Relaxed structures: GaAl3N4

In GaAl3N4, one Al atom in 12 (site 2 of 3) was replaced by Mg, Zn or Ge. All runs used one cell of 32 atoms, in which the atoms and the lattice relaxed.

GaAl3N4 (P21), relaxed in r2SCAN:
{"group": "P2_1", "cell": {"a": 5.412, "b": 5.037, "c": 6.248, "beta": 90.02}, "sites": [["Al", "2a", 0.0808, 0, 0.8735], ["Al", "2a", 0.0837, 0.9995, 0.3767], ["Al", "2a", 0.4153, 0.5, 0.3764], ["Ga", "2a", 0.4157, 0.5007, 0.8734], ["N", "2a", 0.0741, 0.3768, 0.8745], ["N", "2a", 0.0845, 0.3781, 0.3755], ["N", "2a", 0.4127, 0.8762, 0.3813], ["N", "2a", 0.413, 0.8887, 0.8691]]}

GaAl3N4 (P21), relaxed in PBEsol:
{"group": "P2_1", "cell": {"a": 5.42, "b": 5.043, "c": 6.257, "beta": 90.02}, "sites": [["Al", "2a", 0.0809, 0, 0.8736], ["Al", "2a", 0.0836, 0.9995, 0.3766], ["Al", "2a", 0.4152, 0.4999, 0.3764], ["Ga", "2a", 0.4157, 0.5008, 0.8735], ["N", "2a", 0.0747, 0.3771, 0.8745], ["N", "2a", 0.0843, 0.3782, 0.3754], ["N", "2a", 0.4129, 0.8764, 0.3809], ["N", "2a", 0.4132, 0.8882, 0.8695]]}

Mg substituting for Al (site 2 of 3) in GaAl3N4 (P21), 1 in 12, relaxed in r2SCAN:
32
Lattice="-5.4446 5.0476 0.0026 5.4451 5.0481 -0.0032 0.0031 -5.0475 -6.2874" pbc="T T T"
N -0.474 -3.19 -5.609
N -2.243 -0.568 -5.478
N 3.192 -0.569 -5.467
Al -0.436 0.017 -5.493
N -0.389 1.926 -5.498
Ga -2.252 2.517 -5.487
Ga 3.184 2.52 -5.512
Al -0.442 5.038 -5.504
Mg 0.453 -2.548 -3.916
N 0.46 -0.475 -3.928
Al -3.166 -0.012 -3.92
Al 2.262 0.012 -3.922
N -3.065 1.854 -3.895
N 2.266 1.924 -3.894
Al 0.465 2.517 -3.918
N 0.465 4.445 -3.926
Al -0.453 0.015 -2.369
N -0.444 1.932 -2.36
Al -2.246 2.516 -2.369
N -2.253 4.419 -2.396
N 3.202 4.42 -2.384
Al -0.461 5.043 -2.356
Al 3.185 2.516 -2.345
N -0.527 6.912 -2.25
N 2.231 1.959 -0.81
Al 0.43 2.522 -0.795
N -5.036 4.422 -0.794
N 0.41 4.425 -0.781
Ga -3.185 5.047 -0.799
Ga 2.261 5.047 -0.795
N 2.235 7.006 -0.839
Al 0.429 7.565 -0.799

Mg substituting for Al (site 2 of 3) in GaAl3N4 (P21), 1 in 12, relaxed in PBEsol:
32
Lattice="-5.4532 5.0514 0.0021 5.4538 5.0521 -0.0031 0.0027 -5.0511 -6.296" pbc="T T T"
N -0.478 -3.191 -5.614
N -2.249 -0.571 -5.489
N 3.196 -0.571 -5.477
Al -0.439 0.018 -5.502
N -0.393 1.93 -5.507
Ga -2.256 2.519 -5.496
Ga 3.189 2.523 -5.52
Al -0.443 5.041 -5.512
Mg 0.454 -2.547 -3.922
N 0.459 -0.473 -3.933
Al -3.172 -0.014 -3.926
Al 2.265 0.011 -3.928
N -3.07 1.856 -3.903
N 2.271 1.928 -3.902
Al 0.465 2.517 -3.924
N 0.464 4.447 -3.932
Al -0.455 0.015 -2.371
N -0.444 1.935 -2.362
Al -2.25 2.517 -2.372
N -2.258 4.424 -2.398
N 3.205 4.425 -2.385
Al -0.461 5.045 -2.359
Al 3.19 2.517 -2.348
N -0.526 6.918 -2.255
N 2.236 1.958 -0.808
Al 0.432 2.524 -0.794
N -5.04 4.428 -0.796
N 0.414 4.43 -0.782
Ga -3.19 5.052 -0.8
Ga 2.265 5.052 -0.795
N 2.24 7.01 -0.837
Al 0.431 7.571 -0.802

Zn substituting for Al (site 2 of 3) in GaAl3N4 (P21), 1 in 12, relaxed in r2SCAN:
32
Lattice="-5.4285 5.0526 0.0027 5.426 5.0499 -0.0022 0.004 -5.0516 -6.2747" pbc="T T T"
N -0.45 -3.182 -5.57
N -2.24 -0.569 -5.463
N 3.186 -0.57 -5.455
Al -0.439 0.011 -5.487
N -0.394 1.916 -5.489
Ga -2.252 2.524 -5.481
Ga 3.173 2.526 -5.489
Al -0.435 5.041 -5.481
Zn 0.449 -2.521 -3.906
N 0.456 -0.49 -3.919
Al -3.167 -0.011 -3.913
Al 2.262 0.005 -3.914
N -3.09 1.866 -3.888
N 2.254 1.912 -3.885
Al 0.458 2.512 -3.91
N 0.461 4.429 -3.917
Al -0.457 0.009 -2.357
N -0.452 1.923 -2.352
Al -2.25 2.525 -2.359
Al 3.175 2.523 -2.354
N -2.243 4.423 -2.391
N 3.186 4.422 -2.384
Al -0.452 5.044 -2.36
N -0.509 6.924 -2.267
N 2.231 1.958 -0.816
Al 0.435 2.528 -0.793
N -5.023 4.427 -0.788
N 0.405 4.426 -0.783
Ga -3.174 5.053 -0.798
Ga 2.254 5.052 -0.792
N 2.232 7.009 -0.828
Al 0.433 7.577 -0.795

Zn substituting for Al (site 2 of 3) in GaAl3N4 (P21), 1 in 12, relaxed in PBEsol:
32
Lattice="-5.4367 5.0549 0.0023 5.4351 5.0532 -0.0021 0.0033 -5.0542 -6.2796" pbc="T T T"
N -0.452 -3.18 -5.565
N -2.246 -0.571 -5.47
N 3.19 -0.572 -5.462
Al -0.441 0.009 -5.492
N -0.399 1.917 -5.495
Ga -2.256 2.526 -5.486
Ga 3.179 2.527 -5.493
Al -0.435 5.045 -5.484
Zn 0.452 -2.518 -3.909
N 0.457 -0.494 -3.922
Al -3.175 -0.011 -3.917
Al 2.264 0.003 -3.918
N -3.101 1.871 -3.894
N 2.258 1.913 -3.892
Al 0.458 2.511 -3.914
N 0.462 4.429 -3.921
Al -0.458 0.007 -2.359
N -0.453 1.923 -2.352
Al -2.254 2.525 -2.362
Al 3.181 2.523 -2.357
N -2.247 4.427 -2.391
N 3.19 4.427 -2.384
Al -0.452 5.047 -2.364
N -0.505 6.931 -2.277
N 2.237 1.958 -0.815
Al 0.437 2.528 -0.79
N -5.027 4.432 -0.788
N 0.41 4.43 -0.784
Ga -3.178 5.057 -0.799
Ga 2.258 5.056 -0.792
N 2.238 7.011 -0.826
Al 0.436 7.58 -0.798

Ge substituting for Al (site 2 of 3) in GaAl3N4 (P21), 1 in 12, relaxed in r2SCAN:
32
Lattice="-5.4276 5.0859 0.0007 5.4326 5.0912 -0.0051 0.0009 -5.0859 -6.2719" pbc="T T T"
N -0.428 -3.224 -5.538
N -2.233 -0.573 -5.466
Al -0.447 0.048 -5.499
N -0.395 1.946 -5.493
Ga -2.248 2.556 -5.492
Ga 3.169 2.559 -5.498
Al -0.435 5.049 -5.493
N 3.183 -0.572 -5.447
Ge 0.445 -2.531 -3.905
N 0.46 -0.484 -3.922
Al -3.156 -0.038 -3.912
Al 2.275 0.043 -3.916
N -3.135 1.867 -3.886
N 2.264 1.941 -3.885
Al 0.462 2.535 -3.911
N 0.469 4.462 -3.919
Al -2.249 2.549 -2.354
N -2.25 4.445 -2.405
N 3.202 4.451 -2.384
Al -0.457 5.043 -2.351
Al -0.464 0.041 -2.348
N -0.457 1.95 -2.349
Al 3.167 2.551 -2.347
N -0.493 6.949 -2.288
N 2.234 1.973 -0.818
Al 0.444 2.551 -0.801
N -5.022 4.448 -0.802
N 0.409 4.449 -0.774
Ga -3.17 5.093 -0.804
Ga 2.261 5.095 -0.792
N 2.239 7.06 -0.836
Al 0.448 7.638 -0.79

Ge substituting for Al (site 2 of 3) in GaAl3N4 (P21), 1 in 12, relaxed in PBEsol:
32
Lattice="-5.4378 5.0888 0.0011 5.4412 5.0924 -0.0032 0.0008 -5.0893 -6.2806" pbc="T T T"
N -0.428 -3.216 -5.534
N -2.241 -0.576 -5.473
N 3.188 -0.574 -5.455
Al -0.451 0.041 -5.505
N -0.398 1.943 -5.498
Ga -2.252 2.557 -5.498
Ga 3.17 2.559 -5.503
Al -0.438 5.053 -5.498
Ge 0.447 -2.535 -3.913
N 0.457 -0.524 -3.925
Al -3.163 -0.036 -3.917
Al 2.277 0.035 -3.92
N -3.151 1.876 -3.891
N 2.262 1.937 -3.89
Al 0.46 2.538 -3.915
N 0.468 4.465 -3.923
N -0.456 1.949 -2.352
Al -2.252 2.551 -2.355
Al 3.171 2.552 -2.351
N -2.253 4.45 -2.404
N 3.203 4.453 -2.383
Al -0.456 5.049 -2.355
Al -0.466 0.037 -2.349
N -0.485 6.965 -2.308
N 2.24 1.972 -0.815
Al 0.446 2.552 -0.8
N -5.028 4.453 -0.801
N 0.411 4.455 -0.775
Ga -3.175 5.096 -0.804
Ga 2.264 5.097 -0.79
N 2.244 7.061 -0.832
Al 0.449 7.642 -0.789
